Relaxed structures: HfTiN

Biaxial strain was applied to HfTiN in the (100) plane. Positive strain is tensile. Indices refer to the conventional cell of the ordered crystal (Cmmm). The atoms and the rest of the lattice relaxed, so that the only stress is the imposed one.

HfTiN (Cmmm), -1% biaxial strain in the (100) plane, relaxed in PBEsol (GPAW):
{"group": "Cmmm", "cell": {"a": 6.993, "b": 7.433, "c": 3.096}, "sites": [["Hf", "4j", 0, 0.2082, 0.5], ["N", "2a", 0, 0, 0], ["N", "2c", 0, 0.5, 0.5], ["Ti", "4g", 0.1992, 0.5, 0]]}

HfTiN (Cmmm), -2% biaxial strain in the (100) plane, relaxed in PBEsol (GPAW):
{"group": "Cmmm", "cell": {"a": 7.033, "b": 7.357, "c": 3.064}, "sites": [["Hf", "4j", 0, 0.2081, 0.5], ["N", "2a", 0, 0, 0], ["N", "2c", 0, 0.5, 0.5], ["Ti", "4g", 0.1997, 0.5, 0]]}

HfTiN (Cmmm), -3% biaxial strain in the (100) plane, relaxed in PBEsol (GPAW):
{"group": "Cmmm", "cell": {"a": 7.074, "b": 7.282, "c": 3.033}, "sites": [["Hf", "4j", 0, 0.2081, 0.5], ["N", "2a", 0, 0, 0], ["N", "2c", 0, 0.5, 0.5], ["Ti", "4g", 0.2003, 0.5, 0]]}

HfTiN (Cmmm), -3% biaxial strain in the (100) plane, other dimensions held, relaxed in PBEsol (GPAW):
{"group": "Cmmm", "cell": {"a": 6.954, "b": 7.282, "c": 3.033}, "sites": [["Hf", "4j", 0, 0.2085, 0.5], ["N", "2a", 0, 0, 0], ["N", "2c", 0, 0.5, 0.5], ["Ti", "4g", 0.2005, 0.5, 0]]}
